Relaxed structures: MoNiCuAl

The amount of Ag in MoNiCuAl was varied, by putting it in place of one Cu atom in cells of 32 and 16 atoms. In each cell the atoms and the lattice relaxed.

MoNiCuAl (P4mm), relaxed in TPSS (VASP):
{"group": "P4mm", "cell": {"a": 2.722, "c": 6.871}, "sites": [["Al", "1a", 0, 0, 0.4905], ["Cu", "1b", 0.5, 0.5, 0.7309], ["Mo", "1a", 0, 0, 0.0074], ["Ni", "1b", 0.5, 0.5, 0.2712]]}

Ag substituting for Cu in MoNiCuAl (P4mm), 12.5% Ag, relaxed in PBEsol (VASP):
{"group": "I4mm", "cell": {"a": 7.658, "c": 13.929}, "sites": [["Ag", "2a", 0, 0, 0.3634], ["Al", "8d", 0, 0.2481, 0.7449], ["Al", "8d", 0, 0.2546, 0.2419], ["Cu", "2a", 0, 0, 0.868], ["Cu", "4b", 0, 0.5, 0.3663], ["Cu", "8c", 0.247, 0.247, 0.8672], ["Mo", "8d", 0, 0.2507, 0.0051], ["Mo", "8d", 0, 0.2555, 0.5064], ["Ni", "2a", 0, 0, 0.1348], ["Ni", "2a", 0, 0, 0.6318], ["Ni", "4b", 0, 0.5, 0.135], ["Ni", "8c", 0.2492, 0.2492, 0.6343]]}

Ag substituting for Cu in MoNiCuAl (P4mm), 25% Ag, relaxed in PBEsol (VASP):
{"group": "I4mm", "cell": {"a": 5.448, "c": 13.978}, "sites": [["Ag", "2a", 0, 0, 0.616], ["Al", "8c", 0.245, 0.245, 0.9914], ["Cu", "2a", 0, 0, 0.1149], ["Cu", "4b", 0, 0.5, 0.118], ["Mo", "8c", 0.2385, 0.2385, 0.2575], ["Ni", "2a", 0, 0, 0.3905], ["Ni", "2a", 0, 0, 0.8779], ["Ni", "4b", 0, 0.5, 0.3846]]}

Ag substituting for Cu in MoNiCuAl (P4mm), 25% Ag, relaxed in TPSS (VASP):
{"group": "I4mm", "cell": {"a": 5.477, "c": 14.011}, "sites": [["Ag", "2a", 0, 0, 0.6152], ["Al", "8c", 0.2449, 0.2449, 0.9913], ["Cu", "2a", 0, 0, 0.1153], ["Cu", "4b", 0, 0.5, 0.1175], ["Mo", "8c", 0.2399, 0.2399, 0.2575], ["Ni", "2a", 0, 0, 0.3904], ["Ni", "2a", 0, 0, 0.879], ["Ni", "4b", 0, 0.5, 0.3851]]}
